Relaxed structures: BaInAs

In BaInAs, every As atom was replaced by P, Sb or Bi. Each began in the structure of BaInAs, and the atoms and the lattice relaxed within its symmetry.

BaInSb (I41md), held on the lattice of BaInAs, relaxed in PBEsol (VASP):
{"group": "I4_1md", "cell": {"a": 4.876, "c": 15.74}, "sites": [["Ba", "4a", 0, 0, 0.249], ["In", "4a", 0, 0, 0.6651], ["Sb", "4a", 0, 0, 0.8359]]}
